Relaxed structures: Zn2SeTe

A uniaxial stress strained Zn2SeTe along [001]. Positive strain is tensile. The atoms and the rest of the lattice relaxed, so that the only stress is the imposed one.

Zn2SeTe (P-4m2), relaxed in r2SCAN+D3(BJ) (VASP):
{"group": "P-4m2", "cell": {"a": 4.153, "c": 5.838}, "sites": [["Se", "1c", 0.5, 0.5, 0.5], ["Te", "1a", 0, 0, 0], ["Zn", "2g", 0, 0.5, 0.2685]]}

Zn2SeTe (P-4m2), +0.5% uniaxial strain along [001], relaxed in r2SCAN (VASP):
{"group": "P-4m2", "cell": {"a": 4.166, "c": 5.903}, "sites": [["Se", "1c", 0.5, 0.5, 0.5], ["Te", "1a", 0, 0, 0], ["Zn", "2g", 0, 0.5, 0.2678]]}

Zn2SeTe (P-4m2), +0.5% uniaxial strain along [001], relaxed in PBEsol (Quantum ESPRESSO):
{"group": "P-4m2", "cell": {"a": 4.137, "c": 5.862}, "sites": [["Se", "1c", 0.5, 0.5, 0.5], ["Te", "1a", 0, 0, 0], ["Zn", "2g", 0, 0.5, 0.2689]]}

Zn2SeTe (P-4m2), +0.5% uniaxial strain along [001], relaxed in LDA (GPAW):
{"group": "P-4m2", "cell": {"a": 4.078, "c": 5.777}, "sites": [["Se", "1c", 0.5, 0.5, 0.5], ["Te", "1a", 0, 0, 0], ["Zn", "2g", 0, 0.5, 0.2679]]}

Zn2SeTe (P-4m2), +0.5% uniaxial strain along [001], relaxed in r2SCAN+D3(BJ) (VASP):
{"group": "P-4m2", "cell": {"a": 4.146, "c": 5.867}, "sites": [["Se", "1c", 0.5, 0.5, 0.5], ["Te", "1a", 0, 0, 0], ["Zn", "2g", 0, 0.5, 0.2682]]}

Zn2SeTe (P-4m2), +1% uniaxial strain along [001], relaxed in r2SCAN (VASP):
{"group": "P-4m2", "cell": {"a": 4.157, "c": 5.933}, "sites": [["Se", "1c", 0.5, 0.5, 0.5], ["Te", "1a", 0, 0, 0], ["Zn", "2g", 0, 0.5, 0.2677]]}

Zn2SeTe (P-4m2), +1% uniaxial strain along [001], relaxed in LDA (GPAW):
{"group": "P-4m2", "cell": {"a": 4.071, "c": 5.806}, "sites": [["Se", "1c", 0.5, 0.5, 0.5], ["Te", "1a", 0, 0, 0], ["Zn", "2g", 0, 0.5, 0.2678]]}

Zn2SeTe (P-4m2), +1% uniaxial strain along [001], relaxed in r2SCAN+D3(BJ) (VASP):
{"group": "P-4m2", "cell": {"a": 4.139, "c": 5.896}, "sites": [["Se", "1c", 0.5, 0.5, 0.5], ["Te", "1a", 0, 0, 0], ["Zn", "2g", 0, 0.5, 0.268]]}

Zn2SeTe (P-4m2), +1.5% uniaxial strain along [001], relaxed in r2SCAN (VASP):
{"group": "P-4m2", "cell": {"a": 4.15, "c": 5.962}, "sites": [["Se", "1c", 0.5, 0.5, 0.5], ["Te", "1a", 0, 0, 0], ["Zn", "2g", 0, 0.5, 0.2677]]}

Zn2SeTe (P-4m2), +1.5% uniaxial strain along [001], relaxed in PBEsol (Quantum ESPRESSO):
{"group": "P-4m2", "cell": {"a": 4.122, "c": 5.92}, "sites": [["Se", "1c", 0.5, 0.5, 0.5], ["Te", "1a", 0, 0, 0], ["Zn", "2g", 0, 0.5, 0.2687]]}

Zn2SeTe (P-4m2), +1.5% uniaxial strain along [001], relaxed in LDA (GPAW):
{"group": "P-4m2", "cell": {"a": 4.063, "c": 5.835}, "sites": [["Se", "1c", 0.5, 0.5, 0.5], ["Te", "1a", 0, 0, 0], ["Zn", "2g", 0, 0.5, 0.2677]]}

Zn2SeTe (P-4m2), +1.5% uniaxial strain along [001], relaxed in r2SCAN+D3(BJ) (VASP):
{"group": "P-4m2", "cell": {"a": 4.132, "c": 5.925}, "sites": [["Se", "1c", 0.5, 0.5, 0.5], ["Te", "1a", 0, 0, 0], ["Zn", "2g", 0, 0.5, 0.2679]]}

Zn2SeTe (P-4m2), +1.5% uniaxial strain along [001], other dimensions held, relaxed in r2SCAN (VASP):
{"group": "P-4m2", "cell": {"a": 4.173, "c": 5.962}, "sites": [["Se", "1c", 0.5, 0.5, 0.5], ["Te", "1a", 0, 0, 0], ["Zn", "2g", 0, 0.5, 0.2675]]}

Zn2SeTe (P-4m2), +1.5% uniaxial strain along [001], other dimensions held, relaxed in PBEsol (Quantum ESPRESSO):
{"group": "P-4m2", "cell": {"a": 4.145, "c": 5.92}, "sites": [["Se", "1c", 0.5, 0.5, 0.5], ["Te", "1a", 0, 0, 0], ["Zn", "2g", 0, 0.5, 0.2685]]}

Zn2SeTe (P-4m2), +1.5% uniaxial strain along [001], other dimensions held, relaxed in LDA (GPAW):
{"group": "P-4m2", "cell": {"a": 4.085, "c": 5.835}, "sites": [["Se", "1c", 0.5, 0.5, 0.5], ["Te", "1a", 0, 0, 0], ["Zn", "2g", 0, 0.5, 0.2676]]}

Zn2SeTe (P-4m2), +1.5% uniaxial strain along [001], other dimensions held, relaxed in r2SCAN+D3(BJ) (VASP):
{"group": "P-4m2", "cell": {"a": 4.153, "c": 5.925}, "sites": [["Se", "1c", 0.5, 0.5, 0.5], ["Te", "1a", 0, 0, 0], ["Zn", "2g", 0, 0.5, 0.2678]]}
